Crystal record: CaGdPTe (R3m)

This crystal was built from CaLaPTe (R3m) by replacing La by Gd.

How was it computed?
Structure relaxed by PBEsol in our DFT code. Also run on that structure: the hybrid HSE06+SOC (VASP). Relaxed separately: the machine-learned potential SevenNet-0.

Computing times, on virtual CPUs of a shared AMD EPYC server
Method | k-points | One run
PBEsol (our DFT code) | 8×8×8 | 80 s on 1 CPU
r2SCAN (our DFT code) | 8×8×8 | 78 s on 1 CPU
HSE06+SOC (VASP) | 4×4×4 | not given
HSE12 (our DFT code) | 4×4×4 | 56 s on 2 CPUs
HSE06 (VASP) | 4×4×4 | not given
SevenNet-0 | n/a | under 1 s on 1 CPU
One run is the wall time to compute the 4-atom cell from scratch, at fixed geometry with those k-points, plus any analysis of its bands, orbitals and charges, which differs between methods. Semilocal runs correct the energies, forces and stresses of HSE12 (our DFT code) and HSE06 (VASP) for a coarse k-mesh, and a single run's time leaves them out.

The formation energy's elemental references include orthorhombic P. PBEsol: Without U the 4f levels lie too near the Fermi level. HSE06+SOC: An open 4f shell can settle in one of several states; the spins' axis needn't be the easy one; the orbital moments and any gap depend on which of an open shell's states the run finds, which needn't be the lowest. Bulk CaGdPTe was computed with parallel spins. At its relaxed geometry under PBEsol, the lower of two antiparallel starts ends within 15 meV per magnetic atom, so the true order is left open.

Where are the atoms?
The crystal is trigonal (R3m). Its primitive cell in extended XYZ format, in Å:
4
Lattice="-2.0929 3.6249 0 2.0929 3.6249 0 -2.0929 -1.2083 -7.0404" pbc="T T T"
P 0 2.417 -1.659
Ca -2.093 3.625 -0.013
Te -2.093 3.625 -5.054
Gd 0 4.833 -3.074

What is known of its stability?
At 0 K, PBEsol finds no imaginary vibration at the zone centre.

What does the calculation predict?
Band gap (eV): PBEsol gives 0.10, HSE06+SOC gives 0.50
Formation energy (eV/atom): PBEsol gives −1.551, SevenNet-0 gives −1.549
Spin moment per atom (μB): PBEsol gives 1.75, HSE06+SOC gives 1.74
Volume per atom (Å³): PBEsol gives 26.71, SevenNet-0 gives 28.03

The PBEsol gap is so narrow that the bands may be crossed or inverted. The hybrid HSE12 in our DFT code disagrees on the band gap, giving 1.05 eV. The hybrid HSE06 in the program VASP disagrees on the band gap, giving 0.85 eV.